Relaxed structures: HfZrTiN3

In HfZrTiN3, every Hf atom was replaced by V, Nb or Ru. Each began in the structure of HfZrTiN3, and the atoms and the lattice relaxed within its symmetry.

RuZrTiN3 (P3m1), held on the lattice of HfZrTiN3, relaxed in PBEsol (GPAW):
{"group": "P3m1", "cell": {"a": 3.14, "c": 7.638}, "sites": [["N", "1a", 0, 0, 0.5259], ["N", "1b", "1/3", "2/3", 0.8484], ["N", "1c", "2/3", "1/3", 0.162], ["Ru", "1c", "2/3", "1/3", 0.6406], ["Ti", "1a", 0, 0, 0.9861], ["Zr", "1b", "1/3", "2/3", 0.337]]}
